Relaxed structures: Ag

Films of Ag with (10-10) faces were cut to different thicknesses. Each has the bulk's composition, and bare surfaces. The in-plane lattice was held at the bulk's, and all atoms relaxed.

The (10-10) surface of Ag (P63/mmc), 5.1 Å film, relaxed in PBE (VASP):
8
Lattice="2.9122 0 0 0 9.7133 0 0 0 17.241" pbc="T T F"
Ag 0 2.428 6.854
Ag 1.456 0.021 7.346
Ag 1.456 4.836 7.346
Ag 0 7.285 7.84
Ag 1.456 2.428 9.401
Ag 0 4.877 9.895
Ag 0 9.693 9.895
Ag 1.456 7.285 10.387

The (10-10) surface of Ag (P63/mmc), 7.6 Å film, relaxed in PBE (VASP):
12
Lattice="2.9122 0 0 0 9.7133 0 0 0 19.7856" pbc="T T F"
Ag 0 2.428 6.714
Ag 1.456 0.001 7.389
Ag 1.456 4.856 7.389
Ag 0 7.285 8.088
Ag 1.456 2.428 9.175
Ag 0 0 9.893
Ag 0 4.857 9.893
Ag 1.456 7.285 10.61
Ag 0 2.428 11.698
Ag 1.456 -0.001 12.397
Ag 1.456 4.857 12.397
Ag 0 7.285 13.071

The (10-10) surface of Ag (P63/mmc), 10.2 Å film, relaxed in PBE (VASP):
16
Lattice="2.9122 0 0 0 9.7133 0 0 0 22.3302" pbc="T T F"
Ag 0 2.428 6.648
Ag 1.456 0.007 7.385
Ag 1.456 4.849 7.385
Ag 0 7.285 8.153
Ag 1.456 2.428 9.116
Ag 0 4.875 9.908
Ag 0 9.695 9.908
Ag 1.456 7.285 10.731
Ag 0 2.428 11.599
Ag 1.456 0.019 12.423
Ag 1.456 4.838 12.423
Ag 0 7.285 13.214
Ag 1.456 2.428 14.178
Ag 0 4.864 14.945
Ag 0 9.706 14.945
Ag 1.456 7.285 15.682
